Monoclinic MnFeF5 from first principles

The starting structure is that of CdMnF5 (P21/c), with Mn replaced by Fe, and Cd replaced by Mn.

VASP relaxed the atoms and the lattice in PBE+U, with PBE PAW potentials (F, Mn_pv, Fe_pv), a 520 eV cutoff, Gaussian smearing of 0.05 eV, U = 3.9 eV on Mn d, U = 5.3 eV on Fe d and 3×4×3 k-points along the computed cell's own vectors. r2SCAN was run once at that geometry, with no U, from the same starting spins. The spins are collinear and spin–orbit coupling is left out, so no moment has an orbital part. An atom's moment is the part within a sphere round it, so the atoms' moments needn't add up to the cell's. In a test, such moments on V to Ni lay typically 0.2 to 0.4 μB from measured ordered moments. In a test, a search of spin orders like the one below ended with antiparallel spins for three in four known antiferromagnets, and with parallel ones for seven in eight ferromagnets.

Computing times, on virtual CPUs of a shared server
Method | k-points | Work | Runs | Total CPU time
PBE+U (VASP) | 3×4×3 | 1 cell of 28 atoms, relaxed | 7 | 5 h
r2SCAN (VASP) | 3×4×3 | 1 cell of 28 atoms, fixed geometry | 1 | 3 h
A total includes any relaxation, mostly from another method's geometry, and further runs for band edges, spin states, other properties or references, whose cells and meshes can differ.

The PBE+U formation energy is against the pure elements, each relaxed by the same method but with no U on Mn or Fe. It includes the fitted corrections of Wang et al. (2021) that the Materials Project uses: −0.462 eV for each F, −1.668 eV for each Mn and −2.256 eV for each Fe. In a test on known compounds, such values lay typically 0.05 eV per atom from measured enthalpies, and over 0.18 in one case of ten. It doesn't show whether the crystal is stable against other compounds.

The crystal is monoclinic (C2/c). Its 28-atom cell in extended XYZ format, in Å:
28
Lattice="7.6113 0 -0.0139 0 6.388 0 -3.7601 0 7.9078" pbc="T T T"
F 0.365 4.478 0.143
F -1.515 5.105 4.097
F 3.828 3.838 3.943
F 5.709 5.745 -0.01
F -0.319 4.478 7.757
F 3.486 1.911 7.75
F 1.561 5.105 3.803
F -0.048 0.202 1.907
F 1.878 3.396 5.854
F 3.899 6.186 5.987
F 2.29 1.283 4.09
F 0.023 2.551 3.95
F -1.928 2.992 5.861
F 5.779 3.396 2.033
F 1.974 2.992 2.04
F 5.366 1.283 3.797
F 1.903 0.643 -0.003
F 3.758 6.186 1.9
F 4.171 1.911 0.137
F 0.094 0.202 5.994
Mn 5.709 3.407 -0.01
Mn 0.023 0.213 3.95
Mn 3.828 6.175 3.943
Mn 1.903 2.981 -0.003
Fe -1.88 3.194 3.954
Fe 3.806 0 -0.007
Fe 1.926 3.194 3.947
Fe 0 0 0

Spin moments in μB, in the same order of atoms:
PBE+U: −0.06 −0.06 −0.09 −0.09 −0.06 −0.06 −0.06 −0.07 −0.07 −0.07 −0.06 −0.09 −0.07 −0.07 −0.07 −0.06 −0.09 −0.07 −0.06 −0.07 4.65 4.65 4.65 4.65 −4.41 −4.41 −4.41 −4.41
r2SCAN: −0.06 −0.06 −0.12 −0.12 −0.06 −0.06 −0.06 −0.08 −0.08 −0.08 −0.06 −0.12 −0.08 −0.08 −0.08 −0.06 −0.12 −0.08 −0.06 −0.08 4.56 4.56 4.56 4.56 −4.25 −4.25 −4.25 −4.25

Property | Method and value
Net spin moment of the 28-atom cell | PBE+U gives 0.00 μB, r2SCAN gives 0.00 μB
Formation energy | PBE+U gives −2.790 eV/atom
Volume | PBE+U gives 13.72 Å³ per atom

In PBE+U the state given has antiparallel spins that cancel, and a gap at the computed k-points. Its spins started with sizes of 5 μB on Mn and 5 μB on Fe. The crystal was first relaxed from a start with parallel spins, and two other patterns of signs were then tried at that geometry. The lower lay 65 meV per atom of Fe or Mn below the first state, so it was relaxed in its turn and is the one given. The first had parallel spins, with a net moment of 40.00 μB for this cell. An order that wasn't tried may lie lower. The relaxation kept the symmetry of the atoms and their starting spins. Any distortions of under 0.02 Å were then averaged out. The crystal started in the space group P21/c and ended in C2/c. That change may belong to this one state at 0 K, and need not be seen in a sample.